Relaxed structures: Hf2SSeTe2

In Hf2SSeTe2, every Hf atom was replaced by Ti, Zr or Sn. Each began in the structure of Hf2SSeTe2, and the atoms and the lattice relaxed within its symmetry.

Hf2SSeTe2 (Pm), relaxed in r2SCAN+D3(BJ) (our DFT code):
{"group": "Pm", "cell": {"a": 6.46, "b": 3.832, "c": 6.628, "beta": 90.15}, "sites": [["Hf", "1a", 0.0228, 0, 0.663], ["Hf", "1b", 0.0261, 0.5, 0.1704], ["S", "1a", 0.2239, 0, 0.3342], ["Se", "1b", 0.2506, 0.5, 0.8335], ["Te", "1a", 0.7407, 0, 0.9996], ["Te", "1b", 0.7358, 0.5, 0.4993]]}

Hf2SSeTe2 (Pm), relaxed in rVV10 (our DFT code):
{"group": "Pm", "cell": {"a": 6.464, "b": 3.864, "c": 6.684, "beta": 90.17}, "sites": [["Hf", "1a", 0.0233, 0, 0.6626], ["Hf", "1b", 0.0275, 0.5, 0.1708], ["S", "1a", 0.2279, 0, 0.3343], ["Se", "1b", 0.2561, 0.5, 0.8336], ["Te", "1a", 0.7355, 0, 0.9997], ["Te", "1b", 0.7298, 0.5, 0.4989]]}

Hf2SSeTe2 (Pm), relaxed in BEEF-vdW (VASP):
{"group": "Pm", "cell": {"a": 6.658, "b": 3.848, "c": 6.895, "beta": 90.12}, "sites": [["Hf", "1a", 0.6629, 0, 0.0234], ["Hf", "1b", 0.1705, 0.5, 0.0246], ["S", "1a", 0.3334, 0, 0.2107], ["Se", "1b", 0.8342, 0.5, 0.2398], ["Te", "1a", 0.9987, 0, 0.7526], ["Te", "1b", 0.5003, 0.5, 0.7488]]}

Hf2SSeTe2 (Pm), relaxed in r2SCAN+rVV10 (our DFT code):
{"group": "Pm", "cell": {"a": 6.46, "b": 3.833, "c": 6.631, "beta": 90.15}, "sites": [["Hf", "1a", 0.0227, 0, 0.663], ["Hf", "1b", 0.0261, 0.5, 0.1704], ["S", "1a", 0.2242, 0, 0.3341], ["Se", "1b", 0.2508, 0.5, 0.8335], ["Te", "1a", 0.7405, 0, 0.9996], ["Te", "1b", 0.7356, 0.5, 0.4993]]}

Hf2SSeTe2 (Pm), relaxed in HSE06+D3(BJ) (our DFT code):
{"group": "Pm", "cell": {"a": 6.189, "b": 3.776, "c": 6.532, "beta": 90.17}, "sites": [["Hf", "1a", 0.0213, 0, 0.6631], ["Hf", "1b", 0.0271, 0.5, 0.1704], ["S", "1a", 0.2375, 0, 0.3348], ["Se", "1b", 0.2634, 0.5, 0.833], ["Te", "1a", 0.7283, 0, 0.0004], ["Te", "1b", 0.7224, 0.5, 0.4982]]}

Hf2SSeTe2 (Pm), relaxed in optB88-vdW (CP2K):
{"group": "Pm", "cell": {"a": 6.468, "b": 3.847, "c": 6.652, "beta": 90.21}, "sites": [["Hf", "1a", 0.023, 0, 0.6631], ["Hf", "1b", 0.0272, 0.5, 0.1708], ["S", "1a", 0.225, 0, 0.3346], ["Se", "1b", 0.2532, 0.5, 0.8334], ["Te", "1a", 0.7386, 0, 0.9997], ["Te", "1b", 0.733, 0.5, 0.4984]]}

Ti2SSeTe2 (Pm), relaxed in rVV10 (our DFT code):
{"group": "Pm", "cell": {"a": 6.343, "b": 3.661, "c": 6.382, "beta": 90.13}, "sites": [["S", "1a", 0.3341, 0, 0.2228], ["Se", "1b", 0.8338, 0.5, 0.2493], ["Te", "1a", 0.9996, 0, 0.7383], ["Te", "1b", 0.499, 0.5, 0.7314], ["Ti", "1a", 0.6609, 0, 0.0272], ["Ti", "1b", 0.1725, 0.5, 0.0309]]}

Ti2SSeTe2 (Pm), relaxed in BEEF-vdW (VASP):
{"group": "Pm", "cell": {"a": 6.319, "b": 3.649, "c": 6.705, "beta": 90.08}, "sites": [["S", "1a", 0.3334, 0, 0.2097], ["Se", "1b", 0.8341, 0.5, 0.2374], ["Te", "1a", 0.9989, 0, 0.7512], ["Te", "1b", 0.5003, 0.5, 0.746], ["Ti", "1a", 0.6613, 0, 0.0271], ["Ti", "1b", 0.172, 0.5, 0.0286]]}

Ti2SSeTe2 (Pm), relaxed in HSE06+D3(BJ) (our DFT code):
{"group": "Pm", "cell": {"a": 6.052, "b": 3.546, "c": 6.131, "beta": 90.16}, "sites": [["S", "1a", 0.2348, 0, 0.3345], ["Se", "1b", 0.2589, 0.5, 0.8334], ["Te", "1a", 0.7297, 0, 0.0005], ["Te", "1b", 0.7228, 0.5, 0.4983], ["Ti", "1a", 0.0245, 0, 0.6615], ["Ti", "1b", 0.0293, 0.5, 0.1717]]}

Ti2SSeTe2 (Pm), relaxed in optB88-vdW (CP2K):
{"group": "Pm", "cell": {"a": 6.329, "b": 3.654, "c": 6.444, "beta": 90.14}, "sites": [["S", "1a", 0.3341, 0, 0.2188], ["Se", "1b", 0.8339, 0.5, 0.2454], ["Te", "1a", 0.9996, 0, 0.7424], ["Te", "1b", 0.499, 0.5, 0.7358], ["Ti", "1a", 0.6608, 0, 0.0272], ["Ti", "1b", 0.1726, 0.5, 0.0304]]}

Zr2SSeTe2 (Pm), relaxed in BEEF-vdW (VASP):
{"group": "Pm", "cell": {"a": 6.699, "b": 3.872, "c": 6.872, "beta": 90.11}, "sites": [["S", "1a", 0.3333, 0, 0.2133], ["Se", "1b", 0.8342, 0.5, 0.2428], ["Te", "1a", 0.9988, 0, 0.7484], ["Te", "1b", 0.5003, 0.5, 0.7447], ["Zr", "1a", 0.663, 0, 0.0246], ["Zr", "1b", 0.1704, 0.5, 0.0262]]}

Zr2SSeTe2 (Pm), relaxed in r2SCAN+rVV10 (our DFT code):
{"group": "Pm", "cell": {"a": 6.444, "b": 3.862, "c": 6.681, "beta": 90.15}, "sites": [["S", "1a", 0.2264, 0, 0.3342], ["Se", "1b", 0.2533, 0.5, 0.8334], ["Te", "1a", 0.7369, 0, 0.9998], ["Te", "1b", 0.7319, 0.5, 0.4992], ["Zr", "1a", 0.0237, 0, 0.6631], ["Zr", "1b", 0.0278, 0.5, 0.1703]]}

Zr2SSeTe2 (Pm), relaxed in HSE06+D3(BJ) (our DFT code):
{"group": "Pm", "cell": {"a": 6.159, "b": 3.781, "c": 6.54, "beta": 90.17}, "sites": [["S", "1a", 0.2405, 0, 0.3349], ["Se", "1b", 0.2666, 0.5, 0.8328], ["Te", "1a", 0.7241, 0, 0.0007], ["Te", "1b", 0.7181, 0.5, 0.498], ["Zr", "1a", 0.0221, 0, 0.6632], ["Zr", "1b", 0.0287, 0.5, 0.1703]]}

Zr2SSeTe2 (Pm), relaxed in optB88-vdW (CP2K):
{"group": "Pm", "cell": {"a": 6.519, "b": 3.868, "c": 6.689, "beta": 90.17}, "sites": [["S", "1a", 0.2258, 0, 0.3343], ["Se", "1b", 0.2542, 0.5, 0.8335], ["Te", "1a", 0.7364, 0, 0.9999], ["Te", "1b", 0.7308, 0.5, 0.4988], ["Zr", "1a", 0.0242, 0, 0.6626], ["Zr", "1b", 0.0286, 0.5, 0.1709]]}

Sn2SSeTe2 (Pm), relaxed in r2SCAN+D3(BJ) (our DFT code):
{"group": "Pm", "cell": {"a": 6.383, "b": 3.935, "c": 6.807, "beta": 90.01}, "sites": [["S", "1a", 0.2372, 0, 0.3353], ["Se", "1b", 0.2597, 0.5, 0.8317], ["Sn", "1a", 0.0138, 0, 0.6635], ["Sn", "1b", 0.0183, 0.5, 0.1697], ["Te", "1a", 0.7373, 0, 0.0018], ["Te", "1b", 0.7338, 0.5, 0.498]]}

Sn2SSeTe2 (Pm), relaxed in rVV10 (our DFT code) (doubtful: it relaxed to a cell whose proportions differ from the given one's by over 8%):
{"group": "Pm", "cell": {"a": 6.046, "b": 4.051, "c": 7.038, "beta": 90.15}, "sites": [["S", "1a", 0.2591, 0, 0.6625], ["Se", "1b", 0.2839, 0.5, 0.1712], ["Sn", "1a", 0.0085, 0, 0.336], ["Sn", "1b", 0.0274, 0.5, 0.8291], ["Te", "1a", 0.7123, 0, 0.9938], ["Te", "1b", 0.7087, 0.5, 0.5073]]}

Sn2SSeTe2 (Pm), relaxed in BEEF-vdW (VASP):
{"group": "Pm", "cell": {"a": 6.815, "b": 3.979, "c": 6.915, "beta": 90.01}, "sites": [["S", "1a", 0.2263, 0, 0.3346], ["Se", "1b", 0.2513, 0.5, 0.833], ["Sn", "1a", 0.0162, 0, 0.664], ["Sn", "1b", 0.0182, 0.5, 0.1701], ["Te", "1a", 0.745, 0, 0.0003], ["Te", "1b", 0.743, 0.5, 0.4981]]}

Sn2SSeTe2 (Pm), relaxed in r2SCAN+rVV10 (our DFT code):
{"group": "Pm", "cell": {"a": 6.386, "b": 3.935, "c": 6.809, "beta": 90.02}, "sites": [["S", "1a", 0.2375, 0, 0.3353], ["Se", "1b", 0.2599, 0.5, 0.8316], ["Sn", "1a", 0.0137, 0, 0.6637], ["Sn", "1b", 0.0183, 0.5, 0.1697], ["Te", "1a", 0.737, 0, 0.0018], ["Te", "1b", 0.7335, 0.5, 0.4979]]}

Sn2SSeTe2 (Pm), relaxed in HSE06+D3(BJ) (our DFT code):
{"group": "Pm", "cell": {"a": 6.072, "b": 3.89, "c": 6.729, "beta": 90.03}, "sites": [["S", "1a", 0.2471, 0, 0.3362], ["Se", "1b", 0.2697, 0.5, 0.8312], ["Sn", "1a", 0.0119, 0, 0.6636], ["Sn", "1b", 0.0205, 0.5, 0.1696], ["Te", "1a", 0.7277, 0, 0.0031], ["Te", "1b", 0.7231, 0.5, 0.4963]]}

Sn2SSeTe2 (Pm), relaxed in optB88-vdW (CP2K):
{"group": "Pm", "cell": {"a": 6.227, "b": 4.053, "c": 7.021, "beta": 90.02}, "sites": [["S", "1a", 0.2507, 0, 0.3369], ["Se", "1b", 0.273, 0.5, 0.8304], ["Sn", "1a", 0.0109, 0, 0.6637], ["Sn", "1b", 0.0233, 0.5, 0.1701], ["Te", "1a", 0.723, 0, 0.0041], ["Te", "1b", 0.7191, 0.5, 0.4948]]}

Ti2SSeTe2 (Pm), held on the lattice of Hf2SSeTe2, relaxed in r2SCAN+D3(BJ) (our DFT code):
{"group": "Pm", "cell": {"a": 6.46, "b": 3.832, "c": 6.628, "beta": 90.14}, "sites": [["S", "1a", 0.2025, 0, 0.3337], ["Se", "1b", 0.2279, 0.5, 0.834], ["Te", "1a", 0.7577, 0, 0.9989], ["Te", "1b", 0.7514, 0.5, 0.5006], ["Ti", "1a", 0.0304, 0, 0.6595], ["Ti", "1b", 0.0302, 0.5, 0.1733]]}

Ti2SSeTe2 (Pm), held on the lattice of Hf2SSeTe2, relaxed in rVV10 (our DFT code):
{"group": "Pm", "cell": {"a": 6.464, "b": 3.864, "c": 6.684, "beta": 90.16}, "sites": [["S", "1a", 0.2059, 0, 0.3336], ["Se", "1b", 0.2326, 0.5, 0.834], ["Te", "1a", 0.7525, 0, 0.9985], ["Te", "1b", 0.7453, 0.5, 0.5003], ["Ti", "1a", 0.0317, 0, 0.6589], ["Ti", "1b", 0.032, 0.5, 0.1746]]}

Ti2SSeTe2 (Pm), held on the lattice of Hf2SSeTe2, relaxed in BEEF-vdW (VASP):
{"group": "Pm", "cell": {"a": 6.658, "b": 3.848, "c": 6.895, "beta": 90.08}, "sites": [["S", "1a", 0.3331, 0, 0.1909], ["Se", "1b", 0.834, 0.5, 0.2165], ["Te", "1a", 0.9987, 0, 0.7693], ["Te", "1b", 0.5011, 0.5, 0.7633], ["Ti", "1a", 0.6592, 0, 0.0303], ["Ti", "1b", 0.174, 0.5, 0.0298]]}

Ti2SSeTe2 (Pm), held on the lattice of Hf2SSeTe2, relaxed in r2SCAN+rVV10 (our DFT code):
{"group": "Pm", "cell": {"a": 6.46, "b": 3.833, "c": 6.631, "beta": 90.15}, "sites": [["S", "1a", 0.2026, 0, 0.3336], ["Se", "1b", 0.2285, 0.5, 0.8343], ["Te", "1a", 0.7574, 0, 0.9988], ["Te", "1b", 0.7513, 0.5, 0.5007], ["Ti", "1a", 0.0302, 0, 0.6595], ["Ti", "1b", 0.03, 0.5, 0.1731]]}

Ti2SSeTe2 (Pm), held on the lattice of Hf2SSeTe2, relaxed in HSE06+D3(BJ) (our DFT code):
{"group": "Pm", "cell": {"a": 6.191, "b": 3.776, "c": 6.532, "beta": 90.16}, "sites": [["S", "1a", 0.2129, 0, 0.334], ["Se", "1b", 0.2388, 0.5, 0.834], ["Te", "1a", 0.7486, 0, 0.9996], ["Te", "1b", 0.7414, 0.5, 0.5003], ["Ti", "1a", 0.0285, 0, 0.6594], ["Ti", "1b", 0.0299, 0.5, 0.1727]]}

Ti2SSeTe2 (Pm), held on the lattice of Hf2SSeTe2, relaxed in optB88-vdW (CP2K):
{"group": "Pm", "cell": {"a": 6.467, "b": 3.847, "c": 6.652, "beta": 90.21}, "sites": [["S", "1a", 0.2048, 0, 0.334], ["Se", "1b", 0.2315, 0.5, 0.834], ["Te", "1a", 0.7539, 0, 0.9991], ["Te", "1b", 0.7469, 0.5, 0.4999], ["Ti", "1a", 0.0309, 0, 0.6589], ["Ti", "1b", 0.0319, 0.5, 0.1741]]}
